Relaxed structures: BiInO2Se

In BiInO2Se, every Se atom was replaced by S or Te. Each began in the structure of BiInO2Se, and the atoms and the lattice relaxed within its symmetry.

BiInO2Se (I4mm), unstable to distortion according to a learned potential, relaxed in PBE (VASP):
{"group": "I4mm", "cell": {"a": 3.824, "c": 12.443}, "sites": [["Bi", "2a", 0, 0, 0.3428], ["In", "2a", 0, 0, 0.6475], ["O", "4b", 0, 0.5, 0.2452], ["Se", "2a", 0, 0, 0.0195]]}

BiInO2S (I4mm), unstable to distortion according to a learned potential, relaxed in PBE (VASP):
{"group": "I4mm", "cell": {"a": 3.778, "c": 12.073}, "sites": [["Bi", "2a", 0, 0, 0.3468], ["In", "2a", 0, 0, 0.6441], ["O", "4b", 0, 0.5, 0.2448], ["S", "2a", 0, 0, 0.0196]]}

BiInO2Te (I4mm), unstable to distortion according to a learned potential, relaxed in PBE (VASP):
{"group": "I4mm", "cell": {"a": 3.898, "c": 13.0}, "sites": [["Bi", "2a", 0, 0, 0.3375], ["In", "2a", 0, 0, 0.6534], ["O", "4b", 0, 0.5, 0.2462], ["Te", "2a", 0, 0, 0.0168]]}

BiInO2S (I4mm), held on the lattice of BiInO2Se, relaxed in PBE (VASP):
{"group": "I4mm", "cell": {"a": 3.824, "c": 12.443}, "sites": [["Bi", "2a", 0, 0, 0.3419], ["In", "2a", 0, 0, 0.6446], ["O", "4b", 0, 0.5, 0.2447], ["S", "2a", 0, 0, 0.0241]]}
